Orthorhombic Y2Cu4AlGa3 from first principles

This crystal was derived from YCu2Ga2 (I4/mmm) by replacing 25% of the Ga by Al in an ordered pattern.

PBEsol: plane-wave DFT (VASP), gave the structure
PET-OMAD-S: machine-learned potential, relaxed for itself
r2SCAN: meta-GGA DFT (VASP), relaxed for itself

Computing times, on virtual CPUs of a shared Intel Xeon server
Method | k-points | One run
PBEsol (VASP) | 6×6×5 | 3.6 min on 2 CPUs
r2SCAN (VASP) | 6×6×5 | 2.9 min on 8 CPUs
PET-OMAD-S | n/a | under 1 s on 1 CPU
One run is the wall time to compute the 10-atom cell from scratch, at fixed geometry with those k-points, plus any analysis of its bands, orbitals and charges, which differs between methods.

The density of states is a broadened average over interpolated bands, and can be 20% or more from the value at the Fermi level itself.

The crystal is orthorhombic, Amm2 (No. 38), with a = 5.739 Å, b = 5.975 Å, c = 9.721 Å. Its sites are Cu 8f (0.249, 0.282, 0.250); Al 2b (1/2, 0, 0.151); Ga 2a (0, 0, 0.603), 2a (0, 0, 0.351), 2b (1/2, 0, 0.896); Y 2a (0, 0, 0.010), 2b (1/2, 0, 0.491).

Formation energy (eV/atom): PBEsol gives −0.441, PET-OMAD-S gives −0.444, r2SCAN gives −0.472
Volume per atom (Å³): PBEsol gives 16.67, PET-OMAD-S gives 16.65, r2SCAN gives 16.97
Bulk modulus (GPa): PET-OMAD-S gives 95
Density of states within 0.4 eV of E_F (states/eV per atom): PBEsol gives 0.45, r2SCAN gives 0.41

It has no band gap in PBEsol.

At 0 K, PET-OMAD-S finds no imaginary vibration in a supercell of 80 atoms. Its PBEsol energy of mixing from YCu2Ga2 and YCu2Al2 in the I4/mmm structure is −7 meV/atom.